Relaxed structures: InGaAlN3

Biaxial strain was applied to InGaAlN3 in the (001) plane. Positive strain is tensile. Indices refer to the conventional cell of the ordered crystal (Cm). The atoms and the rest of the lattice relaxed, so that the only stress is the imposed one.

InGaAlN3 (Cm), relaxed in PBEsol (VASP):
{"group": "Cm", "cell": {"a": 12.061, "b": 3.26, "c": 7.773, "beta": 104.73}, "sites": [["Al", "2a", 0.2183, 0, 0.4422], ["Al", "2a", 0.4464, 0.5, 0.3896], ["Ga", "2a", 0.0543, 0.5, 0.1225], ["Ga", "2a", 0.112, 0.5, 0.7157], ["In", "2a", 0.274, 0, 0.0639], ["In", "2a", 0.3929, 0.5, 0.7681], ["N", "2a", 0.0027, 0.5, 0.8629], ["N", "2a", 0.0942, 0, 0.564], ["N", "2a", 0.1416, 0, 0.1995], ["N", "2a", 0.2558, 0.5, 0.8885], ["N", "2a", 0.3109, 0.5, 0.4861], ["N", "2a", 0.4369, 0, 0.257]]}

InGaAlN3 (Cm), -0.5% biaxial strain in the (001) plane, relaxed in PBEsol (VASP):
{"group": "Cm", "cell": {"a": 12.0, "b": 3.244, "c": 7.801, "beta": 104.64}, "sites": [["Al", "2a", 0.2182, 0, 0.442], ["Al", "2a", 0.4464, 0.5, 0.3896], ["Ga", "2a", 0.0541, 0.5, 0.1222], ["Ga", "2a", 0.112, 0.5, 0.7157], ["In", "2a", 0.2739, 0, 0.0637], ["In", "2a", 0.3928, 0.5, 0.7673], ["N", "2a", 0.0031, 0.5, 0.8637], ["N", "2a", 0.094, 0, 0.5639], ["N", "2a", 0.1418, 0, 0.2002], ["N", "2a", 0.2558, 0.5, 0.8882], ["N", "2a", 0.3111, 0.5, 0.4868], ["N", "2a", 0.4367, 0, 0.2568]]}

InGaAlN3 (Cm), -1% biaxial strain in the (001) plane, relaxed in PBEsol (VASP):
{"group": "Cm", "cell": {"a": 11.94, "b": 3.228, "c": 7.829, "beta": 104.55}, "sites": [["Al", "2a", 0.2181, 0, 0.4418], ["Al", "2a", 0.4463, 0.5, 0.3896], ["Ga", "2a", 0.0539, 0.5, 0.1218], ["Ga", "2a", 0.1121, 0.5, 0.7157], ["In", "2a", 0.2739, 0, 0.0634], ["In", "2a", 0.3927, 0.5, 0.7666], ["N", "2a", 0.0035, 0.5, 0.8644], ["N", "2a", 0.0938, 0, 0.5638], ["N", "2a", 0.142, 0, 0.2008], ["N", "2a", 0.2558, 0.5, 0.888], ["N", "2a", 0.3112, 0.5, 0.4874], ["N", "2a", 0.4364, 0, 0.2567]]}

InGaAlN3 (Cm), -1.5% biaxial strain in the (001) plane, relaxed in PBEsol (VASP):
{"group": "Cm", "cell": {"a": 11.88, "b": 3.211, "c": 7.856, "beta": 104.44}, "sites": [["Al", "2a", 0.218, 0, 0.4415], ["Al", "2a", 0.4462, 0.5, 0.3896], ["Ga", "2a", 0.0537, 0.5, 0.1216], ["Ga", "2a", 0.1122, 0.5, 0.7158], ["In", "2a", 0.2739, 0, 0.0631], ["In", "2a", 0.3928, 0.5, 0.7658], ["N", "2a", 0.004, 0.5, 0.8653], ["N", "2a", 0.0936, 0, 0.5637], ["N", "2a", 0.1423, 0, 0.2014], ["N", "2a", 0.2559, 0.5, 0.8877], ["N", "2a", 0.3113, 0.5, 0.488], ["N", "2a", 0.4362, 0, 0.2565]]}

InGaAlN3 (Cm), -1.5% biaxial strain in the (001) plane, other dimensions held, relaxed in PBEsol (VASP):
{"group": "Cm", "cell": {"a": 11.88, "b": 3.211, "c": 7.766, "beta": 104.52}, "sites": [["Al", "2a", 0.2181, 0, 0.4421], ["Al", "2a", 0.4463, 0.5, 0.3896], ["Ga", "2a", 0.0538, 0.5, 0.1219], ["Ga", "2a", 0.1122, 0.5, 0.7155], ["In", "2a", 0.2739, 0, 0.0638], ["In", "2a", 0.393, 0.5, 0.7663], ["N", "2a", 0.0037, 0.5, 0.8645], ["N", "2a", 0.0937, 0, 0.5638], ["N", "2a", 0.1418, 0, 0.2008], ["N", "2a", 0.256, 0.5, 0.8879], ["N", "2a", 0.311, 0.5, 0.4869], ["N", "2a", 0.4364, 0, 0.2569]]}
